Relaxed structures: TiO2

In TiO2, every O atom was replaced by S or Se. Each began in the structure of TiO2, and the atoms and the lattice relaxed within its symmetry.

TiS2 (Pbcn), relaxed in HSE06 (our DFT code):
{"group": "Pbcn", "cell": {"a": 5.452, "b": 6.984, "c": 5.986}, "sites": [["S", "8d", 0.2454, 0.1231, 0.073], ["Ti", "4c", 0, 0.1012, 0.75]]}

TiS2 (Pbcn), relaxed in LDA (CP2K):
{"group": "Pbcn", "cell": {"a": 5.262, "b": 6.877, "c": 5.846}, "sites": [["S", "8d", 0.2397, 0.3786, 0.5728], ["Ti", "4c", 0, 0.1041, 0.75]]}

TiSe2 (Pbcn), relaxed in HSE06 (our DFT code):
{"group": "Pbcn", "cell": {"a": 5.711, "b": 7.355, "c": 6.242}, "sites": [["Se", "8d", 0.2478, 0.377, 0.5723], ["Ti", "4c", 0, 0.1, 0.75]]}

TiSe2 (Pbcn), relaxed in LDA (CP2K):
{"group": "Pbcn", "cell": {"a": 5.543, "b": 7.24, "c": 6.112}, "sites": [["Se", "8d", 0.2339, 0.3785, 0.5715], ["Ti", "4c", 0, 0.1022, 0.75]]}
